Relaxed structures: AlB5N6

In AlB5N6, every Al atom was replaced by Sc, In or Sb. Each began in the structure of AlB5N6, and the atoms and the lattice relaxed within its symmetry.

AlB5N6 (P3m1), unstable to distortion according to a learned potential, relaxed in r2SCAN+D3(BJ):
{"group": "P3m1", "cell": {"a": 2.555, "c": 21.963}, "sites": [["Al", "1b", "1/3", "2/3", 0.4526], ["B", "1b", "1/3", "2/3", 0.1165], ["B", "1b", "1/3", "2/3", 0.7938], ["B", "1c", "2/3", "1/3", 0.2787], ["B", "1c", "2/3", "1/3", 0.633], ["B", "1c", "2/3", "1/3", 0.9551], ["N", "1a", 0, 0, 0.1168], ["N", "1a", 0, 0, 0.2789], ["N", "1a", 0, 0, 0.4916], ["N", "1a", 0, 0, 0.6336], ["N", "1a", 0, 0, 0.7941], ["N", "1a", 0, 0, 0.9554]]}

AlB5N6 (P3m1), unstable to distortion according to a learned potential, relaxed in r2SCAN+D3(BJ)-ATM+SOC:
{"group": "P3m1", "cell": {"a": 2.556, "c": 22.149}, "sites": [["Al", "1b", "1/3", "2/3", 0.4531], ["B", "1b", "1/3", "2/3", 0.1163], ["B", "1b", "1/3", "2/3", 0.7939], ["B", "1c", "2/3", "1/3", 0.2783], ["B", "1c", "2/3", "1/3", 0.633], ["B", "1c", "2/3", "1/3", 0.9551], ["N", "1a", 0, 0, 0.1166], ["N", "1a", 0, 0, 0.2786], ["N", "1a", 0, 0, 0.4917], ["N", "1a", 0, 0, 0.6336], ["N", "1a", 0, 0, 0.7942], ["N", "1a", 0, 0, 0.9555]]}

ScB5N6 (P3m1), unstable to distortion according to a learned potential, relaxed in r2SCAN+D3(BJ):
{"group": "P3m1", "cell": {"a": 2.56, "c": 22.162}, "sites": [["B", "1b", "1/3", "2/3", 0.1143], ["B", "1b", "1/3", "2/3", 0.7947], ["B", "1c", "2/3", "1/3", 0.2761], ["B", "1c", "2/3", "1/3", 0.6355], ["B", "1c", "2/3", "1/3", 0.9537], ["N", "1a", 0, 0, 0.1147], ["N", "1a", 0, 0, 0.2762], ["N", "1a", 0, 0, 0.5009], ["N", "1a", 0, 0, 0.6365], ["N", "1a", 0, 0, 0.7951], ["N", "1a", 0, 0, 0.9541], ["Sc", "1b", "1/3", "2/3", 0.4483]]}

ScB5N6 (P3m1), unstable to distortion according to a learned potential, relaxed in r2SCAN+D3(BJ)-ATM+SOC:
{"group": "P3m1", "cell": {"a": 2.561, "c": 22.363}, "sites": [["B", "1b", "1/3", "2/3", 0.1141], ["B", "1b", "1/3", "2/3", 0.7947], ["B", "1c", "2/3", "1/3", 0.2762], ["B", "1c", "2/3", "1/3", 0.6355], ["B", "1c", "2/3", "1/3", 0.9535], ["N", "1a", 0, 0, 0.1145], ["N", "1a", 0, 0, 0.2764], ["N", "1a", 0, 0, 0.5009], ["N", "1a", 0, 0, 0.6364], ["N", "1a", 0, 0, 0.7951], ["N", "1a", 0, 0, 0.9539], ["Sc", "1b", "1/3", "2/3", 0.4488]]}

InB5N6 (P3m1), unstable to distortion according to a learned potential, relaxed in r2SCAN+D3(BJ):
{"group": "P3m1", "cell": {"a": 2.54, "c": 22.771}, "sites": [["B", "1b", "1/3", "2/3", 0.1107], ["B", "1b", "1/3", "2/3", 0.8003], ["B", "1c", "2/3", "1/3", 0.2657], ["B", "1c", "2/3", "1/3", 0.6451], ["B", "1c", "2/3", "1/3", 0.9555], ["In", "1b", "1/3", "2/3", 0.4311], ["N", "1a", 0, 0, 0.111], ["N", "1a", 0, 0, 0.266], ["N", "1a", 0, 0, 0.5123], ["N", "1a", 0, 0, 0.6458], ["N", "1a", 0, 0, 0.8007], ["N", "1a", 0, 0, 0.9558]]}

InB5N6 (P3m1), unstable to distortion according to a learned potential, relaxed in PBE+D3(BJ):
{"group": "P3m1", "cell": {"a": 2.549, "c": 22.815}, "sites": [["B", "1b", "1/3", "2/3", 0.1123], ["B", "1b", "1/3", "2/3", 0.7998], ["B", "1c", "2/3", "1/3", 0.2682], ["B", "1c", "2/3", "1/3", 0.6435], ["B", "1c", "2/3", "1/3", 0.9561], ["In", "1b", "1/3", "2/3", 0.428], ["N", "1a", 0, 0, 0.1126], ["N", "1a", 0, 0, 0.2683], ["N", "1a", 0, 0, 0.5106], ["N", "1a", 0, 0, 0.6441], ["N", "1a", 0, 0, 0.8001], ["N", "1a", 0, 0, 0.9564]]}

InB5N6 (P3m1), unstable to distortion according to a learned potential, relaxed in r2SCAN+D3(BJ)-ATM+SOC:
{"group": "P3m1", "cell": {"a": 2.541, "c": 22.946}, "sites": [["B", "1b", "1/3", "2/3", 0.1108], ["B", "1b", "1/3", "2/3", 0.8001], ["B", "1c", "2/3", "1/3", 0.266], ["B", "1c", "2/3", "1/3", 0.6449], ["B", "1c", "2/3", "1/3", 0.9554], ["In", "1b", "1/3", "2/3", 0.4316], ["N", "1a", 0, 0, 0.1111], ["N", "1a", 0, 0, 0.2662], ["N", "1a", 0, 0, 0.5121], ["N", "1a", 0, 0, 0.6456], ["N", "1a", 0, 0, 0.8004], ["N", "1a", 0, 0, 0.9557]]}

SbB5N6 (P3m1), unstable to distortion according to a learned potential, relaxed in r2SCAN+D3(BJ):
{"group": "P3m1", "cell": {"a": 2.602, "c": 22.163}, "sites": [["B", "1b", "1/3", "2/3", 0.117], ["B", "1b", "1/3", "2/3", 0.7953], ["B", "1c", "2/3", "1/3", 0.2772], ["B", "1c", "2/3", "1/3", 0.6346], ["B", "1c", "2/3", "1/3", 0.9562], ["N", "1a", 0, 0, 0.1173], ["N", "1a", 0, 0, 0.2774], ["N", "1a", 0, 0, 0.4982], ["N", "1a", 0, 0, 0.6351], ["N", "1a", 0, 0, 0.7956], ["N", "1a", 0, 0, 0.9565], ["Sb", "1b", "1/3", "2/3", 0.4396]]}

SbB5N6 (P3m1), unstable to distortion according to a learned potential, relaxed in PBE+D3(BJ):
{"group": "P3m1", "cell": {"a": 2.609, "c": 22.157}, "sites": [["B", "1b", "1/3", "2/3", 0.1197], ["B", "1b", "1/3", "2/3", 0.7931], ["B", "1c", "2/3", "1/3", 0.2816], ["B", "1c", "2/3", "1/3", 0.6314], ["B", "1c", "2/3", "1/3", 0.9561], ["N", "1a", 0, 0, 0.12], ["N", "1a", 0, 0, 0.2817], ["N", "1a", 0, 0, 0.4972], ["N", "1a", 0, 0, 0.632], ["N", "1a", 0, 0, 0.7933], ["N", "1a", 0, 0, 0.9564], ["Sb", "1b", "1/3", "2/3", 0.4375]]}

SbB5N6 (P3m1), unstable to distortion according to a learned potential, relaxed in r2SCAN+D3(BJ)-ATM+SOC:
{"group": "P3m1", "cell": {"a": 2.604, "c": 22.352}, "sites": [["B", "1b", "1/3", "2/3", 0.1168], ["B", "1b", "1/3", "2/3", 0.7953], ["B", "1c", "2/3", "1/3", 0.2773], ["B", "1c", "2/3", "1/3", 0.6347], ["B", "1c", "2/3", "1/3", 0.9561], ["N", "1a", 0, 0, 0.1171], ["N", "1a", 0, 0, 0.2775], ["N", "1a", 0, 0, 0.4979], ["N", "1a", 0, 0, 0.6352], ["N", "1a", 0, 0, 0.7956], ["N", "1a", 0, 0, 0.9563], ["Sb", "1b", "1/3", "2/3", 0.4401]]}

ScB5N6 (P3m1), held on the lattice of AlB5N6, relaxed in r2SCAN+D3(BJ):
{"group": "P3m1", "cell": {"a": 2.555, "c": 22.039}, "sites": [["B", "1b", "1/3", "2/3", 0.1139], ["B", "1b", "1/3", "2/3", 0.7952], ["B", "1c", "2/3", "1/3", 0.2732], ["B", "1c", "2/3", "1/3", 0.6367], ["B", "1c", "2/3", "1/3", 0.9546], ["N", "1a", 0, 0, 0.1143], ["N", "1a", 0, 0, 0.2734], ["N", "1a", 0, 0, 0.5018], ["N", "1a", 0, 0, 0.6376], ["N", "1a", 0, 0, 0.7956], ["N", "1a", 0, 0, 0.9549], ["Sc", "1b", "1/3", "2/3", 0.4487]]}

ScB5N6 (P3m1), held on the lattice of AlB5N6, relaxed in r2SCAN+D3(BJ)-ATM+SOC:
{"group": "P3m1", "cell": {"a": 2.556, "c": 22.206}, "sites": [["B", "1b", "1/3", "2/3", 0.1138], ["B", "1b", "1/3", "2/3", 0.7954], ["B", "1c", "2/3", "1/3", 0.273], ["B", "1c", "2/3", "1/3", 0.6367], ["B", "1c", "2/3", "1/3", 0.9546], ["N", "1a", 0, 0, 0.1141], ["N", "1a", 0, 0, 0.2732], ["N", "1a", 0, 0, 0.5018], ["N", "1a", 0, 0, 0.6376], ["N", "1a", 0, 0, 0.7958], ["N", "1a", 0, 0, 0.955], ["Sc", "1b", "1/3", "2/3", 0.4491]]}
